Relaxed structures: RhGe

In RhGe, one Ge atom in 16 was replaced by As, Sn or Sb. All runs used one cell of 32 atoms, in which the atoms and the lattice relaxed.

RhGe (P213), relaxed in r2SCAN:
{"group": "P2_13", "cell": {"a": 4.905}, "sites": [["Ge", "4a", 0.0838, 0.4162, 0.5838], ["Rh", "4a", 0.1326, 0.8674, 0.3674]]}

As substituting for Ge in RhGe (P213), 1 in 16, relaxed in r2SCAN:
{"group": "R3", "cell": {"a": 13.956, "c": 8.511}, "sites": [["As", "3a", 0, 0, 0.1727], ["Ge", "9b", 0.0555, 0.3627, 0.9425], ["Ge", "9b", 0.0567, 0.8605, 0.9419], ["Ge", "9b", 0.1358, 0.6952, 0.9479], ["Ge", "9b", 0.1398, 0.1118, 0.612], ["Ge", "9b", 0.1661, 0.334, 0.5005], ["Rh", "3a", 0, 0, 0.8927], ["Rh", "9b", 0.0005, 0.5018, 0.8853], ["Rh", "9b", 0.044, 0.2036, 0.7025], ["Rh", "9b", 0.0473, 0.7074, 0.7063], ["Rh", "9b", 0.129, 0.0092, 0.3698], ["Rh", "9b", 0.1567, 0.4539, 0.7029]]}

As substituting for Ge in RhGe (P213), 1 in 16, relaxed in PBEsol:
{"group": "R3", "cell": {"a": 13.745, "c": 8.399}, "sites": [["As", "3a", 0, 0, 0.1653], ["Ge", "9b", 0.0541, 0.3587, 0.9447], ["Ge", "9b", 0.0545, 0.8574, 0.9439], ["Ge", "9b", 0.1376, 0.1129, 0.6139], ["Ge", "9b", 0.1398, 0.6967, 0.9485], ["Ge", "9b", 0.1664, 0.3339, 0.4956], ["Rh", "3a", 0, 0, 0.8723], ["Rh", "9b", 0.0008, 0.5015, 0.871], ["Rh", "9b", 0.0009, 0.1249, 0.3754], ["Rh", "9b", 0.0035, 0.625, 0.3777], ["Rh", "9b", 0.0393, 0.2094, 0.708], ["Rh", "9b", 0.1681, 0.4595, 0.7087]]}

Sn substituting for Ge in RhGe (P213), 1 in 16, relaxed in r2SCAN:
{"group": "R3", "cell": {"a": 13.883, "c": 8.581}, "sites": [["Ge", "9b", 0.0267, 0.3058, 0.7246], ["Ge", "9b", 0.0268, 0.8886, 0.3866], ["Ge", "9b", 0.0292, 0.8052, 0.7189], ["Ge", "9b", 0.1661, 0.3334, 0.1665], ["Ge", "9b", 0.1941, 0.7223, 0.7267], ["Rh", "3a", 0, 0, 0.1436], ["Rh", "9b", 0.0068, 0.1322, 0.6197], ["Rh", "9b", 0.0073, 0.627, 0.6272], ["Rh", "9b", 0.0375, 0.2096, 0.9615], ["Rh", "9b", 0.1653, 0.8315, 0.4464], ["Rh", "9b", 0.1686, 0.4575, 0.9601], ["Sn", "3a", 0, 0, 0.8418]]}

Sn substituting for Ge in RhGe (P213), 1 in 16, relaxed in PBEsol:
{"group": "R3", "cell": {"a": 13.725, "c": 8.482}, "sites": [["Ge", "9b", 0.0241, 0.8864, 0.1363], ["Ge", "9b", 0.0253, 0.3864, 0.1398], ["Ge", "9b", 0.0311, 0.8082, 0.4677], ["Ge", "9b", 0.1664, 0.3338, 0.9214], ["Ge", "9b", 0.1913, 0.7211, 0.4744], ["Rh", "3a", 0, 0, 0.9005], ["Rh", "9b", 0.0419, 0.207, 0.7083], ["Rh", "9b", 0.0442, 0.7095, 0.7068], ["Rh", "9b", 0.1297, 0.0019, 0.3653], ["Rh", "9b", 0.1609, 0.4545, 0.7055], ["Rh", "9b", 0.1652, 0.8307, 0.2101], ["Sn", "3a", 0, 0, 0.5928]]}

Sb substituting for Ge in RhGe (P213), 1 in 16, relaxed in r2SCAN:
{"group": "R3", "cell": {"a": 13.941, "c": 8.591}, "sites": [["Ge", "9b", 0.0016, 0.4993, 0.5818], ["Ge", "9b", 0.0257, 0.3045, 0.4752], ["Ge", "9b", 0.0272, 0.8887, 0.1362], ["Ge", "9b", 0.0287, 0.802, 0.4657], ["Ge", "9b", 0.193, 0.7236, 0.4799], ["Rh", "3a", 0, 0, 0.8873], ["Rh", "9b", 0.0082, 0.6256, 0.3758], ["Rh", "9b", 0.0102, 0.133, 0.3731], ["Rh", "9b", 0.0347, 0.2095, 0.7124], ["Rh", "9b", 0.1644, 0.8309, 0.1941], ["Rh", "9b", 0.1702, 0.459, 0.7133], ["Sb", "3a", 0, 0, 0.5899]]}

Sb substituting for Ge in RhGe (P213), 1 in 16, relaxed in PBEsol:
{"group": "R3", "cell": {"a": 13.755, "c": 8.486}, "sites": [["Ge", "9b", 0.0007, 0.4989, 0.8372], ["Ge", "9b", 0.024, 0.8864, 0.3856], ["Ge", "9b", 0.0256, 0.3865, 0.3904], ["Ge", "9b", 0.0309, 0.8056, 0.7153], ["Ge", "9b", 0.1901, 0.7216, 0.7269], ["Rh", "3a", 0, 0, 0.1482], ["Rh", "9b", 0.0007, 0.1282, 0.6176], ["Rh", "9b", 0.04, 0.2056, 0.9581], ["Rh", "9b", 0.0458, 0.7111, 0.9559], ["Rh", "9b", 0.1608, 0.4547, 0.9575], ["Rh", "9b", 0.1646, 0.83, 0.4587], ["Sb", "3a", 0, 0, 0.8423]]}
